Relaxed structures: BeCdSe2

In BeCdSe2 at 1 GPa, every Be atom was replaced by Mg or Zn. Each began in the structure of BeCdSe2, and the atoms and the lattice relaxed at 1 GPa within its symmetry.

BeCdSe2 (Cm), at 1 GPa, relaxed in LDA+U (VASP):
{"group": "Cm", "cell": {"a": 12.815, "b": 3.835, "c": 6.909, "beta": 98.62}, "sites": [["Be", "2a", 0.2476, 0.5, 0.2421], ["Be", "2a", 0.4874, 0, 0.4695], ["Cd", "2a", 0.238, 0, 0.7217], ["Cd", "2a", 0.4997, 0.5, 0.0009], ["Se", "2a", 0.1605, 0.5, 0.4946], ["Se", "2a", 0.2037, 0, 0.081], ["Se", "2a", 0.4216, 0.5, 0.3248], ["Se", "2a", 0.4411, 0, 0.7606]]}

BeCdSe2 (Cm), at 1 GPa, relaxed in HSE06 (our DFT code):
{"group": "Cm", "cell": {"a": 12.99, "b": 3.889, "c": 7.021, "beta": 98.58}, "sites": [["Be", "2a", 0.2477, 0.5, 0.2429], ["Be", "2a", 0.4872, 0, 0.4707], ["Cd", "2a", 0.238, 0, 0.7206], ["Cd", "2a", 0.4997, 0.5, 0.0009], ["Se", "2a", 0.1603, 0.5, 0.4941], ["Se", "2a", 0.2039, 0, 0.0808], ["Se", "2a", 0.4215, 0.5, 0.3248], ["Se", "2a", 0.4413, 0, 0.7605]]}

MgCdSe2 (Cm), at 1 GPa, relaxed in r2SCAN (our DFT code):
{"group": "Cm", "cell": {"a": 14.078, "b": 4.251, "c": 7.332, "beta": 100.16}, "sites": [["Cd", "2a", 0.0051, 0, 0.0142], ["Cd", "2a", 0.2576, 0.5, 0.2723], ["Mg", "2a", 0.0074, 0.5, 0.5221], ["Mg", "2a", 0.2551, 0, 0.7693], ["Se", "2a", 0.067, 0.5, 0.2126], ["Se", "2a", 0.0707, 0, 0.698], ["Se", "2a", 0.3143, 0.5, 0.9481], ["Se", "2a", 0.3233, 0, 0.4681]]}

MgCdSe2 (Cm), at 1 GPa, relaxed in PBEsol (our DFT code):
{"group": "Cm", "cell": {"a": 14.011, "b": 4.234, "c": 7.284, "beta": 100.22}, "sites": [["Cd", "2a", 0.0055, 0, 0.0147], ["Cd", "2a", 0.2574, 0.5, 0.2722], ["Mg", "2a", 0.007, 0.5, 0.5214], ["Mg", "2a", 0.2553, 0, 0.7703], ["Se", "2a", 0.0675, 0.5, 0.2109], ["Se", "2a", 0.0702, 0, 0.699], ["Se", "2a", 0.3154, 0.5, 0.9501], ["Se", "2a", 0.3222, 0, 0.4662]]}

MgCdSe2 (Cm), at 1 GPa, relaxed in LDA+U (VASP):
{"group": "Cm", "cell": {"a": 13.891, "b": 4.2, "c": 7.216, "beta": 100.26}, "sites": [["Cd", "2a", 0.0055, 0, 0.0145], ["Cd", "2a", 0.2574, 0.5, 0.2723], ["Mg", "2a", 0.007, 0.5, 0.5215], ["Mg", "2a", 0.2552, 0, 0.7705], ["Se", "2a", 0.0675, 0.5, 0.2111], ["Se", "2a", 0.0703, 0, 0.6984], ["Se", "2a", 0.3153, 0.5, 0.9497], ["Se", "2a", 0.3224, 0, 0.4667]]}

MgCdSe2 (Cm), at 1 GPa, relaxed in HSE06 (our DFT code):
{"group": "Cm", "cell": {"a": 14.097, "b": 4.257, "c": 7.341, "beta": 100.16}, "sites": [["Cd", "2a", 0.005, 0, 0.0146], ["Cd", "2a", 0.2576, 0.5, 0.2724], ["Mg", "2a", 0.0075, 0.5, 0.5221], ["Mg", "2a", 0.2551, 0, 0.769], ["Se", "2a", 0.0671, 0.5, 0.2125], ["Se", "2a", 0.0706, 0, 0.6984], ["Se", "2a", 0.3143, 0.5, 0.9482], ["Se", "2a", 0.3232, 0, 0.4677]]}

ZnCdSe2 (Cm), at 1 GPa, relaxed in r2SCAN (our DFT code):
{"group": "Cm", "cell": {"a": 13.718, "b": 4.121, "c": 7.228, "beta": 99.64}, "sites": [["Cd", "2a", 0.2411, 0, 0.7247], ["Cd", "2a", 0.4975, 0.5, 0.9908], ["Se", "2a", 0.1705, 0.5, 0.5197], ["Se", "2a", 0.1923, 0, 0.0621], ["Se", "2a", 0.4268, 0.5, 0.3086], ["Se", "2a", 0.4355, 0, 0.7786], ["Zn", "2a", 0.2459, 0.5, 0.2361], ["Zn", "2a", 0.4899, 0, 0.4747]]}

ZnCdSe2 (Cm), at 1 GPa, relaxed in PBEsol (our DFT code):
{"group": "Cm", "cell": {"a": 13.626, "b": 4.095, "c": 7.171, "beta": 99.67}, "sites": [["Cd", "2a", 0.2412, 0, 0.7251], ["Cd", "2a", 0.4973, 0.5, 0.9904], ["Se", "2a", 0.1708, 0.5, 0.5205], ["Se", "2a", 0.1919, 0, 0.0619], ["Se", "2a", 0.427, 0.5, 0.3081], ["Se", "2a", 0.4354, 0, 0.7788], ["Zn", "2a", 0.2459, 0.5, 0.2359], ["Zn", "2a", 0.4901, 0, 0.4744]]}

ZnCdSe2 (Cm), at 1 GPa, relaxed in LDA+U (VASP):
{"group": "Cm", "cell": {"a": 13.45, "b": 4.043, "c": 7.081, "beta": 99.66}, "sites": [["Cd", "2a", 0.2409, 0, 0.7246], ["Cd", "2a", 0.4975, 0.5, 0.9919], ["Se", "2a", 0.1697, 0.5, 0.5175], ["Se", "2a", 0.1931, 0, 0.064], ["Se", "2a", 0.4264, 0.5, 0.3104], ["Se", "2a", 0.4359, 0, 0.7772], ["Zn", "2a", 0.246, 0.5, 0.2359], ["Zn", "2a", 0.4898, 0, 0.4737]]}

ZnCdSe2 (Cm), at 1 GPa, relaxed in HSE06 (our DFT code):
{"group": "Cm", "cell": {"a": 13.777, "b": 4.143, "c": 7.243, "beta": 99.72}, "sites": [["Cd", "2a", 0.2412, 0, 0.7251], ["Cd", "2a", 0.4972, 0.5, 0.9895], ["Se", "2a", 0.1713, 0.5, 0.5217], ["Se", "2a", 0.1914, 0, 0.0612], ["Se", "2a", 0.4272, 0.5, 0.3074], ["Se", "2a", 0.4351, 0, 0.7795], ["Zn", "2a", 0.2458, 0.5, 0.2358], ["Zn", "2a", 0.4902, 0, 0.475]]}
